Relaxed structures: Nb2TiC3

In Nb2TiC3, one C atom in 15 (site 1 of 2) was replaced by Si or Cl. All runs used one cell of 30 atoms, in which the atoms and the lattice relaxed.

Nb2TiC3 (C2/m), relaxed in PBE (VASP):
{"group": "C2/m", "cell": {"a": 5.431, "b": 9.414, "c": 3.138, "beta": 125.26}, "sites": [["C", "2c", 0, 0, 0.5], ["C", "4h", 0, 0.3369, 0.5], ["Nb", "4g", 0, 0.1653, 0], ["Ti", "2b", 0, 0.5, 0]]}

Si substituting for C (site 1 of 2) in Nb2TiC3 (C2/m), 1 in 15, relaxed in PBE (VASP):
30
Lattice="-4.7564 -2.2425 -4.7533 -4.7564 -2.2425 4.7533 -6.3472 4.4963 0" pbc="T T T"
Nb -4.762 -2.243 -3.174
C -7.921 -0.046 -3.195
C -9.549 -2.238 -1.574
C -6.342 -2.241 -1.553
Nb -12.694 0.012 -1.558
Nb -9.516 0.007 -1.556
Nb -6.338 0.002 -1.558
C -9.483 2.252 -1.574
Nb -3.256 0.03 -1.476
C -6.336 2.24 -1.544
Ti -8.08 -2.219 -0.121
Ti -10.952 2.232 -0.121
Ti -11.103 -2.24 0
C -14.255 0.005 0.025
C -11.089 0 0
C -7.943 0.014 0
C -4.777 0.009 0.025
C -1.586 0.001 0.01
Ti -4.76 2.249 -0.013
Ti -7.929 2.253 0
Si -6.342 -2.241 1.488
C -9.525 -2.234 1.556
Nb -12.683 -0.164 1.58
Nb -9.516 0.007 1.571
Nb -3.166 0.002 1.579
Nb -6.349 0.178 1.58
C -9.507 2.248 1.556
C -6.354 2.302 1.558
C -7.94 0.016 3.21
Nb -11.019 2.226 3.278

Cl substituting for C (site 1 of 2) in Nb2TiC3 (C2/m), 1 in 15, relaxed in PBE (VASP):
30
Lattice="-4.7583 -2.2457 -4.7603 -4.7583 -2.2457 4.7603 -6.3462 4.4951 0" pbc="T T T"
C -7.907 -0.058 -3.206
Nb -11.087 2.242 -3.172
C -9.571 -2.262 -1.582
Nb -9.518 0.002 -1.565
C -9.464 2.266 -1.582
C -6.349 2.256 -1.566
C -6.345 -2.245 -1.542
Nb -12.687 0.022 -1.542
Nb -6.348 -0.017 -1.542
Nb -3.333 0.032 -1.418
Ti -8.107 -2.211 -0.163
Ti -10.928 2.215 -0.163
Ti -11.101 -2.274 -0.035
C -14.236 0.007 0.037
C -11.098 0.006 0.011
C -7.937 -0.002 0.011
C -4.8 -0.002 0.037
C -1.586 0 -0.01
Ti -4.759 2.248 -0.007
Ti -7.935 2.278 -0.035
Cl -6.345 -2.245 1.506
C -9.5 -2.238 1.564
Nb -12.711 -0.258 1.57
Nb -9.518 0.002 1.578
Nb -3.19 0.008 1.588
Nb -6.324 0.263 1.57
C -9.535 2.242 1.564
C -6.37 2.308 1.554
C -7.928 -0.006 3.194
Nb -10.944 2.219 3.342
